Computed properties of Ga6N3P2As (P3m1)

The starting structure is that of GaN (P6_3mc), with 1/3 of the N replaced by P and 1/6 of the N replaced by As in one ordered arrangement.

The geometry is from r2SCAN (VASP, 520 eV cutoff) under symmetry constraints. Values from PBEsol (VASP) and the machine-learned potential PET-MAD-S 1.6 follow a separate relaxation.

Computing times, on virtual CPUs of a shared Intel Xeon server
Method | k-points | One run
r2SCAN (VASP) | 11×11×2 | not given
PBEsol (VASP) | 11×11×2 | not given
r2SCAN+D3(BJ) (GPAW) | 11×11×2 | 5 min on 8 CPUs
PET-MAD-S 1.6 | n/a | under 1 s on 1 CPU
One run is the wall time to compute the 12-atom cell from scratch, at fixed geometry with those k-points, plus any analysis of its bands, orbitals and charges, which differs between methods.

The formation energy's elemental references include orthorhombic P. The density of states is a broadened average over interpolated bands, and can be 20% or more from the value at the Fermi level itself.

The crystal is trigonal (P3m1). Its primitive cell in POSCAR format:
Ga6N3P2As
1.0
3.5432 0 0
-1.7716 3.0685 0
0 0 17.6109
N P Ga As
3 2 6 1
Direct
0.6667 0.3333 0.612
0.3333 0.6667 0.4716
0.6667 0.3333 0.9548
0.6667 0.3333 0.3056
0.3333 0.6667 0.1198
0.6667 0.3333 0.1731
0.3333 0.6667 0.3597
0.6667 0.3333 0.5011
0.3333 0.6667 0.6411
0.6667 0.3333 0.8444
0.3333 0.6667 0.986
0.3333 0.6667 0.7808

Method | Formation energy (eV/atom) | Bulk modulus (GPa) | Density of states within 0.4 eV of E_F (states/eV per atom)
r2SCAN | −0.276 | n/a | 0.06
PBEsol | −0.212 | n/a | 0.08
PET-MAD-S 1.6 | −0.279 | 113 | n/a

At 0 K, PET-MAD-S 1.6 finds no imaginary vibration in a supercell of 48 atoms.